Relaxed structures from a DFT study of B on Al's site in AlAs (F-43m); neutral

They can include metastable forms, forms that only their symmetry keeps from distorting, and reference structures, such as a clean host or a free molecule. Many lattices were held, and may come from another functional.

A supercell with the defect (31 Al, 32 As and 1 B atoms), relaxed in r2SCAN:
64
Lattice="0 11.3537 0 -11.3537 0 0 0 0 11.3537" pbc="T T T"
Al -5.676 0 0
B 0 0.001 0
Al -2.785 2.786 0.009
Al -5.676 5.677 0
Al 0 5.677 0
Al -8.568 8.569 0.009
As -10.093 1.261 1.262
As -1.262 10.092 1.262
As -4.26 1.419 1.42
As -7.124 4.23 1.408
As -1.42 4.259 1.42
As -9.935 7.094 1.42
As -4.231 7.123 1.408
As -7.095 9.934 1.42
Al -2.785 0.01 2.785
Al -5.684 2.838 2.837
Al -0.009 2.786 2.785
Al -8.516 5.67 2.837
Al -2.837 5.684 2.837
Al -5.669 8.517 2.837
Al -11.344 8.569 2.785
Al -8.568 11.344 2.785
As -7.124 1.407 4.231
As -9.946 4.23 4.231
As -1.408 7.123 4.231
As -4.231 9.945 4.231
As -1.42 1.419 4.26
As -4.258 4.257 4.258
As -7.097 7.096 4.258
As -9.935 9.934 4.26
Al -5.676 0 5.676
Al 0 0 5.676
Al -8.516 2.838 5.669
Al -2.837 2.838 5.684
Al -5.676 5.677 5.676
Al 0 5.677 5.676
Al -8.516 8.517 5.684
Al -2.837 8.517 5.669
As -9.935 1.419 7.095
As -4.231 1.407 7.124
As -1.408 4.23 7.124
As -7.097 4.257 7.097
As -9.946 7.123 7.124
As -4.258 7.096 7.097
As -7.124 9.945 7.124
As -1.42 9.934 7.095
Al -5.669 2.838 8.516
Al -8.516 5.684 8.516
Al -2.837 5.67 8.516
Al -5.684 8.517 8.516
Al -8.568 0.01 8.568
Al -11.343 2.786 8.568
Al -0.009 8.569 8.568
Al -2.785 11.344 8.568
As -7.095 1.419 9.935
As -4.231 4.23 9.946
As -9.935 4.259 9.935
As -7.124 7.123 9.946
As -1.42 7.094 9.935
As -4.26 9.934 9.935
As -1.262 1.261 10.093
As -10.093 10.093 10.093
Al -8.568 2.786 11.343
Al -2.785 8.569 11.343

A supercell with the defect (107 Al, 108 As and 1 B atoms), relaxed in r2SCAN:
216
Lattice="0 17.0306 0 -17.0306 0 0 0 0 17.0306" pbc="T T T"
Al -11.356 0 0
Al -5.675 0 0
B 0.001 0.001 -0.001
Al -8.515 2.836 0
Al -2.778 2.778 0.011
Al -11.377 5.654 0.001
Al -5.654 5.654 -0.001
Al 0 5.675 0
Al -14.195 8.515 0
Al -8.515 8.515 0
Al -2.836 8.515 0
Al -11.377 11.377 -0.001
Al -5.654 11.377 0.001
Al 0 11.356 0
Al -8.515 14.195 0
Al -14.252 14.253 0.011
As -15.774 1.256 1.257
As -1.256 15.775 1.256
As -9.936 1.418 1.419
As -4.257 1.418 1.419
As -12.815 4.215 1.408
As -7.094 4.254 1.417
As -1.419 4.257 1.419
As -15.612 7.094 1.419
As -9.946 7.085 1.413
As -4.255 7.093 1.417
As -12.776 9.937 1.417
As -7.085 9.945 1.413
As -1.419 9.936 1.419
As -15.612 12.774 1.419
As -9.937 12.776 1.417
As -4.216 12.815 1.407
As -12.774 15.612 1.419
As -7.095 15.612 1.419
Al -8.515 0 2.836
Al -2.778 0.011 2.778
Al -11.368 2.832 2.832
Al -5.675 2.838 2.838
Al -0.011 2.778 2.778
Al -14.199 5.663 2.832
Al -8.517 5.674 2.835
Al -2.838 5.675 2.838
Al -11.356 8.513 2.835
Al -5.674 8.518 2.835
Al 0 8.515 2.836
Al -14.193 11.356 2.838
Al -8.513 11.357 2.835
Al -2.832 11.368 2.832
Al -11.356 14.193 2.838
Al -5.663 14.199 2.832
Al -17.02 14.253 2.778
Al -14.252 17.02 2.778
As -12.815 1.408 4.216
As -15.623 4.215 4.216
As -1.408 12.815 4.215
As -4.216 15.623 4.216
As -7.094 1.417 4.255
As -1.419 1.418 4.257
As -9.941 4.251 4.251
As -4.258 4.258 4.258
As -12.78 7.089 4.251
As -7.096 7.096 4.254
As -1.417 7.093 4.255
As -15.613 9.937 4.255
As -9.934 9.934 4.254
As -4.251 9.941 4.251
As -12.773 12.773 4.258
As -7.089 12.779 4.251
As -15.612 15.612 4.257
As -9.937 15.613 4.255
Al -11.377 0.001 5.654
Al -5.654 -0.001 5.654
Al 0 0 5.675
Al -14.199 2.832 5.663
Al -8.518 2.835 5.674
Al -2.838 2.838 5.675
Al -11.357 5.674 5.674
Al -5.677 5.677 5.677
Al 0.001 5.654 5.654
Al -14.196 8.513 5.674
Al -8.515 8.515 5.675
Al -2.835 8.518 5.674
Al -11.353 11.354 5.677
Al -5.674 11.357 5.674
Al -0.001 11.377 5.654
Al -14.193 14.193 5.675
Al -8.513 14.196 5.674
Al -2.832 14.199 5.663
As -15.612 1.418 7.094
As -9.946 1.413 7.085
As -4.255 1.417 7.094
As -12.78 4.251 7.089
As -7.096 4.254 7.096
As -1.417 4.254 7.094
As -15.617 7.085 7.085
As -9.936 7.094 7.095
As -4.254 7.096 7.096
As -12.777 9.934 7.096
As -7.095 9.936 7.095
As -1.413 9.945 7.085
As -15.613 12.776 7.094
As -9.934 12.776 7.096
As -4.251 12.779 7.089
As -12.776 15.613 7.094
As -7.085 15.617 7.085
As -1.419 15.612 7.095
Al -14.195 0 8.515
Al -8.515 0 8.515
Al -2.836 0 8.515
Al -11.356 2.835 8.513
Al -5.674 2.835 8.518
Al 0 2.836 8.515
Al -14.196 5.674 8.513
Al -8.515 5.675 8.515
Al -2.835 5.674 8.517
Al -11.355 8.515 8.515
Al -5.675 8.515 8.515
Al 0 8.515 8.515
Al -14.196 11.357 8.518
Al -8.515 11.355 8.515
Al -2.835 11.357 8.513
Al -11.356 14.196 8.517
Al -5.674 14.196 8.513
Al 0 14.195 8.515
As -12.776 1.417 9.937
As -7.085 1.413 9.946
As -1.419 1.418 9.936
As -15.613 4.254 9.937
As -9.934 4.254 9.934
As -4.251 4.251 9.941
As -12.777 7.096 9.934
As -7.095 7.094 9.936
As -1.413 7.085 9.946
As -15.617 9.945 9.946
As -9.936 9.936 9.936
As -4.254 9.934 9.934
As -12.78 12.779 9.941
As -7.096 12.776 9.934
As -1.417 12.776 9.937
As -15.612 15.612 9.936
As -9.946 15.617 9.946
As -4.255 15.613 9.937
Al -11.377 -0.001 11.377
Al -5.654 0.001 11.377
Al 0 0 11.356
Al -14.193 2.838 11.356
Al -8.513 2.835 11.356
Al -2.832 2.832 11.368
Al -11.353 5.677 11.353
Al -5.674 5.674 11.357
Al -0.001 5.654 11.377
Al -14.196 8.518 11.356
Al -8.515 8.515 11.355
Al -2.835 8.513 11.356
Al -11.357 11.357 11.357
Al -5.677 11.354 11.353
Al 0.001 11.377 11.377
Al -14.199 14.199 11.368
Al -8.517 14.196 11.356
Al -2.838 14.193 11.356
As -15.612 1.418 12.774
As -9.937 1.417 12.776
As -4.215 1.408 12.815
As -1.408 4.215 12.815
As -12.773 4.258 12.773
As -7.089 4.251 12.78
As -15.613 7.093 12.776
As -9.934 7.096 12.777
As -4.251 7.089 12.78
As -12.78 9.941 12.78
As -7.096 9.934 12.777
As -1.417 9.937 12.776
As -15.623 12.815 12.815
As -9.941 12.779 12.78
As -4.258 12.773 12.773
As -12.815 15.623 12.815
As -7.094 15.613 12.776
As -1.419 15.612 12.774
Al -8.515 0 14.195
Al -11.356 2.838 14.193
Al -5.663 2.832 14.199
Al -14.193 5.675 14.193
Al -8.513 5.674 14.196
Al -2.832 5.663 14.199
Al -11.356 8.518 14.196
Al -5.674 8.513 14.196
Al 0 8.515 14.195
Al -14.199 11.368 14.199
Al -8.518 11.357 14.196
Al -2.838 11.356 14.193
Al -11.368 14.199 14.199
Al -5.675 14.193 14.192
Al -14.252 0.01 14.252
Al -17.02 2.778 14.252
Al -0.011 14.253 14.252
Al -2.778 17.02 14.252
As -12.774 1.418 15.612
As -7.094 1.418 15.612
As -4.215 4.215 15.623
As -15.612 4.256 15.612
As -9.937 4.254 15.613
As -12.776 7.093 15.613
As -7.085 7.085 15.617
As -1.419 7.094 15.612
As -15.612 9.936 15.612
As -9.946 9.945 15.617
As -4.255 9.937 15.613
As -12.815 12.815 15.623
As -7.094 12.776 15.613
As -1.419 12.774 15.612
As -9.936 15.612 15.612
As -4.257 15.612 15.612
As -1.257 1.257 15.774
As -15.774 15.773 15.774
Al -14.252 2.778 17.02
Al -2.778 14.253 17.02

A supercell with the defect (31 Al, 32 As and 1 B atoms), relaxed in HSE06 with r2SCAN's correction to the forces for the k-mesh:
64
Lattice="0 11.3524 0 -11.3524 0 0 0 0 11.3524" pbc="T T T"
Al -5.676 0 0
B 0.001 0.001 -0.001
Al -2.782 2.783 0.009
Al -5.676 5.677 0
Al 0 5.677 0
Al -8.569 8.57 0.009
As -10.098 1.255 1.256
As -1.256 10.097 1.256
As -4.259 1.419 1.42
As -7.124 4.228 1.407
As -1.42 4.258 1.42
As -9.934 7.093 1.42
As -4.229 7.123 1.407
As -7.094 9.933 1.42
Al -2.782 0.01 2.782
Al -5.683 2.837 2.836
Al -0.009 2.783 2.783
Al -8.515 5.669 2.836
Al -2.836 5.684 2.836
Al -5.668 8.516 2.836
Al -11.342 8.57 2.782
Al -8.569 11.343 2.782
As -7.124 1.407 4.229
As -9.946 4.228 4.229
As -1.407 7.124 4.229
As -4.229 9.945 4.229
As -1.42 1.419 4.259
As -4.257 4.256 4.257
As -7.096 7.095 4.257
As -9.934 9.932 4.259
Al -5.676 0 5.676
Al 0 0 5.676
Al -8.515 2.837 5.668
Al -2.836 2.837 5.683
Al -5.676 5.676 5.676
Al 0 5.677 5.676
Al -8.515 8.516 5.683
Al -2.836 8.516 5.668
As -9.934 1.419 7.094
As -4.229 1.407 7.124
As -1.407 4.228 7.124
As -7.096 4.256 7.096
As -9.946 7.123 7.124
As -4.257 7.095 7.096
As -7.124 9.945 7.124
As -1.42 9.933 7.094
Al -5.668 2.837 8.515
Al -8.515 5.684 8.515
Al -2.836 5.669 8.515
Al -5.683 8.516 8.515
Al -8.569 0.01 8.569
Al -11.343 2.783 8.569
Al -0.009 8.57 8.569
Al -2.782 11.343 8.569
As -7.094 1.419 9.934
As -4.229 4.228 9.946
As -9.934 4.258 9.934
As -7.124 7.123 9.946
As -1.42 7.093 9.934
As -4.259 9.933 9.934
As -1.256 1.255 10.098
As -10.098 10.097 10.098
Al -8.569 2.783 11.343
Al -2.782 8.57 11.342

A supercell with the defect (31 Al, 32 As and 1 B atoms), relaxed in PBEsol with r2SCAN's correction to the forces for the k-mesh:
64
Lattice="0 11.3638 0 -11.3638 0 0 0 0 11.3638" pbc="T T T"
Al -5.681 0 -0.001
Al -2.783 2.784 0.009
Al -5.681 5.683 -0.001
Al 0.001 5.682 -0.001
Al -8.58 8.581 0.008
As -10.113 1.251 1.254
As -1.251 10.114 1.251
As -4.264 1.42 1.422
As -7.132 4.231 1.408
As -1.422 4.263 1.422
As -9.943 7.1 1.422
As -4.232 7.132 1.407
As -7.101 9.942 1.422
Al -2.782 0.009 2.782
Al -5.69 2.84 2.84
Al -0.009 2.784 2.783
Al -8.523 5.674 2.84
Al -2.84 5.691 2.84
Al -5.673 8.524 2.84
Al -11.355 8.582 2.782
Al -8.58 11.355 2.783
As -7.133 1.407 4.232
As -9.957 4.231 4.232
As -1.407 7.132 4.232
As -4.232 9.957 4.232
As -1.422 1.42 4.264
As -4.261 4.261 4.261
As -7.103 7.102 4.262
As -9.943 9.942 4.264
Al -5.681 0.001 5.681
Al 0.001 0 5.681
Al -8.523 2.84 5.673
Al -2.84 2.84 5.69
Al -5.681 5.682 5.681
Al 0.001 5.683 5.681
Al -8.523 8.524 5.689
Al -2.84 8.524 5.673
As -9.943 1.421 7.101
As -4.232 1.407 7.133
As -1.408 4.232 7.132
As -7.103 4.26 7.103
As -9.957 7.132 7.133
As -4.262 7.102 7.103
As -1.422 9.942 7.101
As -7.132 9.956 7.132
Al -5.673 2.84 8.523
Al -8.523 5.69 8.523
Al -2.84 5.674 8.523
Al -5.689 8.524 8.523
Al -8.58 0.008 8.58
Al -11.356 2.784 8.58
Al -0.008 8.581 8.58
Al -2.783 11.355 8.58
As -7.101 1.421 9.943
As -9.943 4.262 9.943
As -1.422 7.1 9.943
As -4.264 9.942 9.943
As -4.232 4.231 9.957
As -7.133 7.132 9.957
As -1.254 1.252 10.113
As -10.113 10.111 10.113
B -11.362 0.003 11.362
Al -8.58 2.784 11.356
Al -2.782 8.582 11.355
